Relaxed structures: MgGeN2

In MgGeN2, every N atom was replaced by P, As or Sb. Each began in the structure of MgGeN2, and the atoms and the lattice relaxed within its symmetry.

MgGeP2 (R-3m), relaxed in r2SCAN+D3(BJ) (VASP):
{"group": "R-3m", "cell": {"a": 3.569, "c": 18.862}, "sites": [["Ge", "3b", 0, 0, 0.5], ["Mg", "3a", 0, 0, 0], ["P", "6c", 0, 0, 0.2422]]}

MgGeAs2 (R-3m), relaxed in r2SCAN+D3(BJ) (VASP):
{"group": "R-3m", "cell": {"a": 3.705, "c": 19.67}, "sites": [["As", "6c", 0, 0, 0.244], ["Ge", "3b", 0, 0, 0.5], ["Mg", "3a", 0, 0, 0]]}

MgGeSb2 (R-3m), relaxed in r2SCAN (VASP):
{"group": "R-3m", "cell": {"a": 3.963, "c": 21.993}, "sites": [["Ge", "3b", 0, 0, 0.5], ["Mg", "3a", 0, 0, 0], ["Sb", "6c", 0, 0, 0.2444]]}

MgGeSb2 (R-3m), relaxed in PBEsol (GPAW):
{"group": "R-3m", "cell": {"a": 3.899, "c": 22.188}, "sites": [["Ge", "3b", 0, 0, 0.5], ["Mg", "3a", 0, 0, 0], ["Sb", "6c", 0, 0, 0.2443]]}

MgGeSb2 (R-3m), relaxed in r2SCAN+D3(BJ) (VASP):
{"group": "R-3m", "cell": {"a": 3.931, "c": 21.868}, "sites": [["Ge", "3b", 0, 0, 0.5], ["Mg", "3a", 0, 0, 0], ["Sb", "6c", 0, 0, 0.2447]]}
